Relaxed structures: CF5NS2

Biaxial strain was applied to CF5NS2 in the (100) plane. Positive strain is tensile. The atoms and the rest of the lattice relaxed, so that the only stress is the imposed one.

CF5NS2 (P-1), relaxed in rev-vdW-DF2 (Quantum ESPRESSO):
{"group": "P-1", "cell": {"a": 4.838, "b": 7.256, "c": 7.867, "alpha": 96.7, "beta": 90.75, "gamma": 90.31}, "sites": [["C", "2i", 0.1273, 0.4855, 0.2186], ["F", "2i", 0.1302, 0.8593, 0.3557], ["F", "2i", 0.2378, 0.9125, 0.0828], ["F", "2i", 0.3498, 0.2341, 0.8946], ["F", "2i", 0.4551, 0.2889, 0.6212], ["F", "2i", 0.4691, 0.9983, 0.6974], ["N", "2i", 0.2402, 0.6036, 0.142], ["S", "2i", 0.021, 0.6755, 0.705], ["S", "2i", 0.3868, 0.8064, 0.2273]]}

CF5NS2 (P-1), -1% biaxial strain in the (100) plane, relaxed in HSE06+D3 (VASP):
{"group": "P-1", "cell": {"a": 4.872, "b": 7.252, "c": 7.864, "alpha": 96.77, "beta": 90.46, "gamma": 90.25}, "sites": [["C", "2i", 0.1358, 0.4884, 0.22], ["F", "2i", 0.1471, 0.8613, 0.354], ["F", "2i", 0.2507, 0.907, 0.0864], ["F", "2i", 0.3492, 0.2349, 0.8898], ["F", "2i", 0.4516, 0.2817, 0.6219], ["F", "2i", 0.4655, 0.0006, 0.7012], ["N", "2i", 0.2538, 0.6071, 0.151], ["S", "2i", 0.0173, 0.6713, 0.71], ["S", "2i", 0.3958, 0.8076, 0.2293]]}

CF5NS2 (P-1), -1% biaxial strain in the (100) plane, relaxed in rev-vdW-DF2 (Quantum ESPRESSO):
{"group": "P-1", "cell": {"a": 4.871, "b": 7.187, "c": 7.784, "alpha": 83.33, "beta": 88.95, "gamma": 89.96}, "sites": [["C", "2i", 0.1274, 0.4842, 0.7812], ["F", "2i", 0.1309, 0.8613, 0.6447], ["F", "2i", 0.2404, 0.9128, 0.9202], ["F", "2i", 0.3498, 0.2362, 0.1064], ["F", "2i", 0.4572, 0.2895, 0.3822], ["F", "2i", 0.4705, 0.9967, 0.3034], ["N", "2i", 0.2426, 0.6016, 0.8586], ["S", "2i", 0.0234, 0.6761, 0.2958], ["S", "2i", 0.3873, 0.8062, 0.7725]]}

CF5NS2 (P-1), -1% biaxial strain in the (100) plane, relaxed in r2SCAN+D3(BJ) (VASP):
{"group": "P-1", "cell": {"a": 4.744, "b": 7.086, "c": 7.598, "alpha": 83.19, "beta": 89.38, "gamma": 89.25}, "sites": [["C", "2i", 0.1289, 0.4849, 0.7809], ["F", "2i", 0.1294, 0.8653, 0.6436], ["F", "2i", 0.2441, 0.9135, 0.9217], ["F", "2i", 0.34, 0.2354, 0.1071], ["F", "2i", 0.4531, 0.2853, 0.3856], ["F", "2i", 0.4689, 0.9941, 0.3039], ["N", "2i", 0.2498, 0.603, 0.8567], ["S", "2i", 0.0277, 0.6758, 0.2942], ["S", "2i", 0.3914, 0.8085, 0.7716]]}

CF5NS2 (P-1), +1% biaxial strain in the (100) plane, relaxed in HSE06+D3 (VASP):
{"group": "P-1", "cell": {"a": 4.813, "b": 7.399, "c": 8.022, "alpha": 83.22, "beta": 89.91, "gamma": 89.11}, "sites": [["C", "2i", 0.1367, 0.5097, 0.2197], ["F", "2i", 0.1461, 0.1424, 0.3532], ["F", "2i", 0.2484, 0.0951, 0.0903], ["F", "2i", 0.3479, 0.7664, 0.8913], ["F", "2i", 0.4488, 0.7181, 0.6281], ["F", "2i", 0.4614, 0.9947, 0.7035], ["N", "2i", 0.2491, 0.3898, 0.1514], ["S", "2i", 0.0102, 0.3297, 0.7108], ["S", "2i", 0.3958, 0.1933, 0.2282]]}

CF5NS2 (P-1), +1% biaxial strain in the (100) plane, relaxed in rev-vdW-DF2 (Quantum ESPRESSO):
{"group": "P-1", "cell": {"a": 4.813, "b": 7.333, "c": 7.941, "alpha": 96.67, "beta": 90.55, "gamma": 90.68}, "sites": [["C", "2i", 0.1267, 0.4865, 0.2184], ["F", "2i", 0.1297, 0.8569, 0.3559], ["F", "2i", 0.2355, 0.9115, 0.0854], ["F", "2i", 0.3509, 0.2335, 0.8954], ["F", "2i", 0.4541, 0.2896, 0.6245], ["F", "2i", 0.4672, 0.0013, 0.6982], ["N", "2i", 0.2363, 0.6052, 0.1423], ["S", "2i", 0.0184, 0.675, 0.7055], ["S", "2i", 0.386, 0.8057, 0.227]]}

CF5NS2 (P-1), +1% biaxial strain in the (100) plane, relaxed in r2SCAN+D3(BJ) (VASP):
{"group": "P-1", "cell": {"a": 4.684, "b": 7.229, "c": 7.752, "alpha": 83.18, "beta": 89.82, "gamma": 89.95}, "sites": [["C", "2i", 0.1269, 0.4873, 0.781], ["F", "2i", 0.126, 0.8619, 0.6439], ["F", "2i", 0.2379, 0.9122, 0.9171], ["F", "2i", 0.3421, 0.2329, 0.1053], ["F", "2i", 0.452, 0.2847, 0.3791], ["F", "2i", 0.467, 0.9982, 0.3017], ["N", "2i", 0.2417, 0.6069, 0.856], ["S", "2i", 0.0233, 0.6745, 0.2936], ["S", "2i", 0.3885, 0.8084, 0.7724]]}

CF5NS2 (P-1), +2% biaxial strain in the (100) plane, relaxed in rev-vdW-DF2 (Quantum ESPRESSO):
{"group": "P-1", "cell": {"a": 4.791, "b": 7.406, "c": 8.02, "alpha": 96.67, "beta": 90.34, "gamma": 91.05}, "sites": [["C", "2i", 0.1257, 0.4877, 0.2182], ["F", "2i", 0.1297, 0.8552, 0.3561], ["F", "2i", 0.233, 0.911, 0.088], ["F", "2i", 0.3525, 0.2327, 0.8966], ["F", "2i", 0.4532, 0.2899, 0.628], ["F", "2i", 0.4651, 0.0037, 0.6992], ["N", "2i", 0.2319, 0.6072, 0.1428], ["S", "2i", 0.0159, 0.6742, 0.7062], ["S", "2i", 0.3851, 0.8054, 0.2266]]}

CF5NS2 (P-1), +2% biaxial strain in the (100) plane, relaxed in r2SCAN+D3(BJ) (VASP):
{"group": "P-1", "cell": {"a": 4.663, "b": 7.3, "c": 7.828, "alpha": 83.18, "beta": 89.98, "gamma": 89.69}, "sites": [["C", "2i", 0.1258, 0.5115, 0.2189], ["F", "2i", 0.1247, 0.1397, 0.3558], ["F", "2i", 0.2351, 0.0885, 0.085], ["F", "2i", 0.3438, 0.7679, 0.8954], ["F", "2i", 0.4521, 0.7154, 0.624], ["F", "2i", 0.4662, 0.9996, 0.6994], ["N", "2i", 0.2374, 0.3914, 0.1444], ["S", "2i", 0.0208, 0.3263, 0.7067], ["S", "2i", 0.387, 0.1919, 0.2271]]}

CF5NS2 (P-1), +2% biaxial strain in the (100) plane, other dimensions held, relaxed in HSE06+D3 (VASP):
{"group": "P-1", "cell": {"a": 4.838, "b": 7.472, "c": 8.102, "alpha": 96.77, "beta": 90.28, "gamma": 90.62}, "sites": [["C", "2i", 0.1404, 0.4922, 0.2196], ["F", "2i", 0.1496, 0.8566, 0.3526], ["F", "2i", 0.2469, 0.9039, 0.0923], ["F", "2i", 0.3512, 0.2347, 0.8909], ["F", "2i", 0.4469, 0.2828, 0.6302], ["F", "2i", 0.4608, 0.0086, 0.7042], ["N", "2i", 0.2485, 0.6118, 0.1522], ["S", "2i", 0.0016, 0.668, 0.7119], ["S", "2i", 0.3959, 0.8058, 0.2283]]}

CF5NS2 (P-1), +2% biaxial strain in the (100) plane, other dimensions held, relaxed in rev-vdW-DF2 (Quantum ESPRESSO):
{"group": "P-1", "cell": {"a": 4.838, "b": 7.406, "c": 8.02, "alpha": 96.67, "beta": 90.66, "gamma": 90.3}, "sites": [["C", "2i", 0.1303, 0.4888, 0.2186], ["F", "2i", 0.1323, 0.8564, 0.3553], ["F", "2i", 0.2341, 0.9104, 0.0871], ["F", "2i", 0.3536, 0.2344, 0.8953], ["F", "2i", 0.4528, 0.2897, 0.6267], ["F", "2i", 0.468, 0.0041, 0.6995], ["N", "2i", 0.2366, 0.6071, 0.1435], ["S", "2i", 0.0107, 0.672, 0.7065], ["S", "2i", 0.386, 0.8052, 0.2269]]}

CF5NS2 (P-1), +2% biaxial strain in the (100) plane, other dimensions held, relaxed in r2SCAN+D3(BJ) (VASP):
{"group": "P-1", "cell": {"a": 4.71, "b": 7.3, "c": 7.829, "alpha": 83.19, "beta": 89.61, "gamma": 89.59}, "sites": [["C", "2i", 0.1304, 0.4899, 0.7806], ["F", "2i", 0.1272, 0.8619, 0.6456], ["F", "2i", 0.2385, 0.9104, 0.9162], ["F", "2i", 0.343, 0.2337, 0.1078], ["F", "2i", 0.4524, 0.2834, 0.379], ["F", "2i", 0.4688, 0.0002, 0.301], ["N", "2i", 0.2439, 0.6084, 0.8543], ["S", "2i", 0.0179, 0.6707, 0.2924], ["S", "2i", 0.3887, 0.8082, 0.7719]]}
